Relaxed structures: TeSe5

One point defect at a time was put into TeSe5: Se vacancy (site 2 of 5); Se vacancy (site 5 of 5); Te interstitial. The perfect cell has 30 atoms. Its lattice was held, and the atoms relaxed.

A neutral Se vacancy (site 2 of 5) in TeSe5 (P1), 30-atom cell, relaxed in PBEsol (GPAW):
29
Lattice="7.0252 0.0029 -5.2573 -7.0513 -0.0468 -5.29 3.5558 10.1706 0.0483" pbc="T T T"
Te 2.521 2.544 -8.786
Se 2.644 6.595 -8.771
Te -0.779 0.563 -8.606
Se 1.184 8.836 -7.204
Se -2.689 2.542 -7.109
Se 4.487 2.511 -7.013
Se 0.816 4.592 -7.035
Se 4.346 6.591 -7.006
Se -3.481 0.979 -5.392
Se 0.021 2.99 -5.359
Se 3.529 4.999 -5.351
Se 3.367 1.012 -5.297
Se 7.069 7.107 -5.307
Se -3.579 4.984 -5.195
Se 0.04 7.137 -5.229
Se -3.419 9.112 -5.224
Se 6.945 2.883 -5.035
Se 3.454 8.904 -4.894
Se 2.618 2.533 -3.587
Se -0.782 8.631 -3.559
Te -0.955 4.544 -3.513
Se 6.146 4.545 -3.477
Te 6.12 8.74 -3.487
Se -0.88 0.429 -3.434
Te 2.482 6.612 -3.446
Se 1.018 4.598 -1.838
Se 0.84 0.55 -1.687
Se 4.484 6.573 -1.685
Se 0.893 8.677 -1.731

A neutral Se vacancy (site 5 of 5) in TeSe5 (P1), 30-atom cell, relaxed in PBEsol (GPAW):
29
Lattice="7.0252 0.0029 -5.2573 -7.0513 -0.0468 -5.29 3.5558 10.1706 0.0483" pbc="T T T"
Se 2.681 6.659 -8.752
Te -0.969 0.512 -8.736
Te 2.45 2.672 -8.703
Se -0.827 4.572 -8.716
Se 4.529 2.595 -7.079
Se 0.936 0.505 -6.953
Se -2.712 2.553 -7.012
Se 0.782 4.496 -6.969
Se 4.383 6.635 -7.029
Se 0.965 8.547 -6.967
Se 3.561 5.051 -5.367
Se -3.543 1.019 -5.33
Se 7.093 7.023 -5.307
Se -3.46 9.065 -5.3
Se 3.552 1.033 -5.213
Se 7.009 3.024 -5.162
Se -3.526 5.072 -5.18
Se 3.527 9.113 -5.171
Se -0.028 6.955 -5.144
Te -0.898 4.417 -3.635
Se -0.87 0.506 -3.538
Se 2.715 2.543 -3.507
Te 2.558 6.631 -3.493
Se -0.827 8.586 -3.474
Te 6.115 8.659 -3.454
Se 0.819 0.521 -1.771
Se 0.917 4.51 -1.786
Se 4.513 6.611 -1.728
Se 0.876 8.619 -1.738

A neutral Te interstitial in TeSe5 (P1), 30-atom cell, relaxed in PBEsol (GPAW):
31
Lattice="7.0252 0.0029 -5.2573 -7.0513 -0.0468 -5.29 3.5558 10.1706 0.0483" pbc="T T T"
Te -1.108 0.497 -8.582
Te 2.347 2.564 -8.55
Se -0.577 4.895 -8.642
Se 2.732 6.676 -8.631
Se 0.901 0.335 -6.877
Se 4.354 2.353 -6.889
Se 1.208 4.979 -6.907
Se 0.901 8.554 -6.858
Se 7.798 8.616 -6.897
Se 4.493 6.591 -6.835
Se -2.138 1.978 -5.991
Se 0.215 3.371 -5.408
Se 3.429 0.78 -5.189
Se -3.693 9.102 -5.187
Te -4.025 0.537 -5.118
Se -3.602 5.134 -5.106
Se 3.586 5.054 -5.11
Se -0.065 6.99 -5.061
Se 7.093 7.022 -5.147
Se 3.459 9.009 -5.102
Se 6.99 3.227 -5.015
Se 2.342 2.228 -3.561
Se -1.092 0.405 -3.531
Te -1.029 4.59 -3.456
Te 2.487 6.659 -3.345
Se -1.071 8.373 -3.25
Te 5.994 8.633 -3.331
Se 4.068 3.391 -2.547
Se 0.615 0.5 -1.709
Se 0.88 4.55 -1.631
Se 4.441 6.706 -1.561
